Relaxed structures: GaN

A uniaxial stress strained GaN along [11-20]. Positive strain is tensile. The atoms and the rest of the lattice relaxed, so that the only stress is the imposed one.

GaN (P63mc), relaxed in WC (GPAW):
{"group": "P6_3mc", "cell": {"a": 3.226, "c": 5.248}, "sites": [["Ga", "2b", "1/3", "2/3", 0.9999], ["N", "2b", "1/3", "2/3", 0.3769]]}

GaN (P63mc), relaxed in rMS-RPBEl (VASP):
{"group": "P6_3mc", "cell": {"a": 3.2, "c": 5.215}, "sites": [["Ga", "2b", "1/3", "2/3", 0.0007], ["N", "2b", "1/3", "2/3", 0.3761]]}

GaN (P63mc), -1.2% uniaxial strain along [11-20], relaxed in r2SCAN (VASP):
{"group": "Cmc2_1", "cell": {"a": 3.15, "b": 5.546, "c": 5.203}, "sites": [["Ga", "4a", 0, 0.3341, 0.4995], ["N", "4a", 0, 0.3347, 0.1237]]}

GaN (P63mc), -1.2% uniaxial strain along [11-20], relaxed in PBEsol (Quantum ESPRESSO):
{"group": "Cmc2_1", "cell": {"a": 3.145, "b": 5.535, "c": 5.196}, "sites": [["Ga", "4a", 0, 0.3338, 0.4994], ["N", "4a", 0, 0.3349, 0.1238]]}

GaN (P63mc), -1.2% uniaxial strain along [11-20], relaxed in rMS-RPBEl (VASP):
{"group": "Cmc2_1", "cell": {"a": 3.164, "b": 5.566, "c": 5.223}, "sites": [["Ga", "4a", 0, 0.3351, 0.4993], ["N", "4a", 0, 0.3338, 0.1239]]}

GaN (P63mc), -1.2% uniaxial strain along [11-20], relaxed in HSE06 (VASP):
{"group": "Cmc2_1", "cell": {"a": 3.147, "b": 5.537, "c": 5.189}, "sites": [["Ga", "4a", 0, 0.3338, 0.4997], ["N", "4a", 0, 0.3348, 0.1235]]}

GaN (P63mc), +1.2% uniaxial strain along [11-20], relaxed in r2SCAN (VASP):
{"group": "Cmc2_1", "cell": {"a": 3.227, "b": 5.501, "c": 5.184}, "sites": [["Ga", "4a", 0, 0.3327, 0.0004], ["N", "4a", 0, 0.3319, 0.6228]]}

GaN (P63mc), +1.2% uniaxial strain along [11-20], relaxed in PBEsol (Quantum ESPRESSO):
{"group": "Cmc2_1", "cell": {"a": 3.222, "b": 5.492, "c": 5.176}, "sites": [["Ga", "4a", 0, 0.3329, 0.0004], ["N", "4a", 0, 0.3318, 0.6228]]}

GaN (P63mc), +1.2% uniaxial strain along [11-20], relaxed in rMS-RPBEl (VASP):
{"group": "Cmc2_1", "cell": {"a": 3.241, "b": 5.525, "c": 5.186}, "sites": [["Ga", "4a", 0, 0.3318, 0.0007], ["N", "4a", 0, 0.3327, 0.6225]]}

GaN (P63mc), +1.2% uniaxial strain along [11-20], relaxed in HSE06 (VASP):
{"group": "Cmc2_1", "cell": {"a": 3.223, "b": 5.496, "c": 5.169}, "sites": [["Ga", "4a", 0, 0.3329, 0.0007], ["N", "4a", 0, 0.3318, 0.6225]]}

GaN (P63mc), +2.4% uniaxial strain along [11-20], relaxed in r2SCAN (VASP):
{"group": "Cmc2_1", "cell": {"a": 3.265, "b": 5.48, "c": 5.173}, "sites": [["Ga", "4a", 0, 0.3323, 0.0009], ["N", "4a", 0, 0.3304, 0.6223]]}

GaN (P63mc), +2.4% uniaxial strain along [11-20], relaxed in PBEsol (Quantum ESPRESSO):
{"group": "Cmc2_1", "cell": {"a": 3.26, "b": 5.47, "c": 5.165}, "sites": [["Ga", "4a", 0, 0.3325, 0.0009], ["N", "4a", 0, 0.3301, 0.6223]]}

GaN (P63mc), +2.4% uniaxial strain along [11-20], relaxed in WC (GPAW):
{"group": "Cmc2_1", "cell": {"a": 3.304, "b": 5.539, "c": 5.224}, "sites": [["Ga", "4a", 0, 0.3325, 0.0011], ["N", "4a", 0, 0.3298, 0.6221]]}

GaN (P63mc), +2.4% uniaxial strain along [11-20], relaxed in rMS-RPBEl (VASP):
{"group": "Cmc2_1", "cell": {"a": 3.279, "b": 5.507, "c": 5.177}, "sites": [["Ga", "4a", 0, 0.3314, 0.001], ["N", "4a", 0, 0.3314, 0.6222]]}

GaN (P63mc), +2.4% uniaxial strain along [11-20], relaxed in SCAN (VASP):
{"group": "Cmc2_1", "cell": {"a": 3.262, "b": 5.473, "c": 5.172}, "sites": [["Ga", "4a", 0, 0.332, 0.0006], ["N", "4a", 0, 0.3309, 0.6226]]}

GaN (P63mc), +2.4% uniaxial strain along [11-20], relaxed in HSE06 (VASP):
{"group": "Cmc2_1", "cell": {"a": 3.261, "b": 5.474, "c": 5.159}, "sites": [["Ga", "4a", 0, 0.3326, 0.0012], ["N", "4a", 0, 0.3303, 0.622]]}

GaN (P63mc), +2.4% uniaxial strain along [11-20], other dimensions held, relaxed in r2SCAN (VASP):
{"group": "Cmc2_1", "cell": {"a": 3.265, "b": 5.523, "c": 5.194}, "sites": [["Ga", "4a", 0, 0.3323, 0.0008], ["N", "4a", 0, 0.3314, 0.6224]]}

GaN (P63mc), +2.4% uniaxial strain along [11-20], other dimensions held, relaxed in PBEsol (Quantum ESPRESSO):
{"group": "Cmc2_1", "cell": {"a": 3.26, "b": 5.514, "c": 5.186}, "sites": [["Ga", "4a", 0, 0.3328, 0.0009], ["N", "4a", 0, 0.331, 0.6223]]}

GaN (P63mc), +2.4% uniaxial strain along [11-20], other dimensions held, relaxed in rMS-RPBEl (VASP):
{"group": "Cmc2_1", "cell": {"a": 3.279, "b": 5.547, "c": 5.199}, "sites": [["Ga", "4a", 0, 0.3313, 0.0008], ["N", "4a", 0, 0.3323, 0.6224]]}

GaN (P63mc), +2.4% uniaxial strain along [11-20], other dimensions held, relaxed in HSE06 (VASP):
{"group": "Cmc2_1", "cell": {"a": 3.261, "b": 5.517, "c": 5.179}, "sites": [["Ga", "4a", 0, 0.3328, 0.0011], ["N", "4a", 0, 0.3311, 0.6221]]}
